Monoclinic MnCoPt2Ni2 from first principles

MnCoPt2Ni2 was built from MnFePt2Ni2 (P2/m; itself made from NiPt by substitution) by replacing Fe by Co.

VASP relaxed the cell in PBEsol, with PBE PAW potentials (Mn_pv, Co, Ni, Pt), a 500 eV cutoff, Gaussian smearing of 0.1 eV. That geometry also served for r2SCAN (VASP). A copy was also relaxed with the machine-learned potential PET-OMat-S.

Computing times, on virtual CPUs of a shared Intel Xeon server
Method | k-points | One run
PBEsol (VASP) | 8×7×7 | not given
r2SCAN (VASP) | 8×7×7 | not given
PET-OMat-S | n/a | under 1 s on 1 CPU
PBEsol+DMFT (w2dynamics) | 14×8×6 | 20 min on 8 CPUs
One run is the wall time to compute the 12-atom cell from scratch, at fixed geometry with those k-points, plus any analysis of its bands, orbitals and charges, which differs between methods. DMFT's k-points and times are for primitive cells, which can have fewer atoms, and one run covers its bands and all the iterations of its loop.

To within 0.02 Å, the relaxed crystal has the higher symmetry P2/m. In a test of crystals so near a higher symmetry, about one in twenty had stopped over 1 meV per atom short of its minimum. The formation energy's elemental references include antiferromagnetic fcc Mn. The density of states is a broadened average over interpolated bands, and can be 20% or more from the value at the Fermi level itself. Bulk MnCoPt2Ni2 was computed with one antiparallel order, which can lower its symmetry. At its relaxed geometry under PBEsol, the parallel order ends within 15 meV per magnetic atom, so the true order is left open.

data_MnCoPt2Ni2
_symmetry_space_group_name_H-M 'P2'
_symmetry_Int_Tables_number 3
_cell_length_a 4.406
_cell_length_b 2.643
_cell_length_c 6.34
_cell_angle_alpha 90
_cell_angle_beta 92.24
_cell_angle_gamma 90
loop_
_atom_site_label
_atom_site_fract_x
_atom_site_fract_y
_atom_site_fract_z
Mn1 0.5 0.0015 0
Co1 0 0.4991 0
Ni1 0.324 0.5001 0.6757
Pt1 0.177 0.9996 0.3252

Formation energy (eV/atom): PBEsol gives −0.071, PET-OMat-S gives −0.122
Volume per atom (Å³): PBEsol gives 12.30, PET-OMat-S gives 12.95
Bulk modulus (GPa): PET-OMat-S gives 191
Density of states within 0.4 eV of E_F (states/eV per atom): PBEsol gives 1.43, r2SCAN gives 1.03

It has no band gap in PBEsol, and the states at the Fermi level are mainly Ni d, Co d and Pt d. Dynamical mean-field theory (PBEsol+DMFT in w2dynamics; U = 7.3 eV and J = 0.88 eV on Co d; U = 6 eV and J = 0.76 eV on Mn d; U = 8.5 eV and J = 0.93 eV on Ni d) describes the paramagnet at 600 K. Such results depend on U and J. The paramagnet is a metal whose carriers scatter off the localised d electrons of Mn, so no mass enhancement is given. It has unscreened d moments of up to 3.6 μB.

At 0 K, PET-OMat-S finds no imaginary vibration in a supercell of 48 atoms.